Relaxed structures: Co4GeSi3

One point defect at a time was put into Co4GeSi3: Co vacancy (next to 6 Co, 1 Ge and 6 Si); Co-on-Ge antisite. The perfect cell has 32 atoms. Its lattice was held, and the atoms relaxed.

A neutral Co-on-Ge antisite in Co4GeSi3 (R3), 32-atom cell, spin-polarized, relaxed in PBE (VASP):
{"group": "R3", "cell": {"a": 12.645, "c": 7.803}, "sites": [["Co", "3a", 0, 0, 0.1471], ["Co", "3a", 0, 0, 0.8416], ["Co", "9b", 0.0075, 0.6321, 0.3813], ["Co", "9b", 0.0123, 0.1304, 0.3853], ["Co", "9b", 0.0379, 0.2135, 0.7189], ["Co", "9b", 0.1659, 0.3348, 0.1871], ["Co", "9b", 0.1751, 0.4607, 0.7162], ["Ge", "9b", 0.0011, 0.5018, 0.1568], ["Si", "9b", 0.0526, 0.8599, 0.955], ["Si", "9b", 0.0551, 0.3556, 0.9487], ["Si", "9b", 0.1351, 0.1125, 0.6133], ["Si", "9b", 0.1501, 0.6971, 0.9411]]}
